Cubic TaWMo2 from first principles

TaWMo2 was derived from TiWMo2 (Fm-3m) by replacing Ti by Ta.

Structure relaxed by PBEsol in the program VASP. Relaxed separately: the machine-learned potential PET-MAD-S 1.6, LAK (VASP) and PBE (GPAW).

Computing times, on virtual CPUs of a shared server
Method | k-points | One run
PBEsol (VASP) | 11×11×11 | not given
PBE (GPAW) | 11×11×11 | 84 s on 2 CPUs
LAK (VASP) | 11×11×11 | not given
PET-MAD-S 1.6 | n/a | under 1 s on 1 CPU
One run is the wall time to compute the 4-atom cell from scratch, at fixed geometry with those k-points, plus any analysis of its bands, orbitals and charges, which differs between methods.

The density of states is a broadened average over interpolated bands, and can be 20% or more from the value at the Fermi level itself. The Fermi velocity is from interpolated bands, which at times puts it 10 to 20% too low.

Cubic, Fm-3m (No. 225), with a = 6.337 Å
Ta 4b (0, 0, 1/2)
Mo 8c (1/4, 1/4, 1/4)
W 4a (0, 0, 0)

At 0 K, PBEsol finds no imaginary vibration at the zone centre.

Property | Method and value
Formation energy (eV/atom) | PBEsol gives −0.137, PET-MAD-S 1.6 gives −0.129, LAK gives −0.127, PBE gives −0.133
Volume per atom (Å³) | PBEsol gives 15.90, PET-MAD-S 1.6 gives 16.29, LAK gives 16.78, PBE gives 16.35
Bulk modulus (GPa) | PBEsol gives 277, PET-MAD-S 1.6 gives 200
Density of states at E_F (states/eV per atom) | PBEsol gives 0.46, LAK gives 0.44, PBE gives 0.47
Shear modulus (GPa) | PBEsol gives 124, PET-MAD-S 1.6 gives 97
Debye temperature from elasticity (K) | PBEsol gives 387, PET-MAD-S 1.6 gives 343
Highest phonon at Γ (cm⁻¹) | PBEsol gives 237, PET-MAD-S 1.6 gives 215
Mean Fermi velocity (10⁵ m/s) | PBEsol gives 7.4, LAK gives 7.0, PBE gives 7.1

It has no band gap in PBEsol.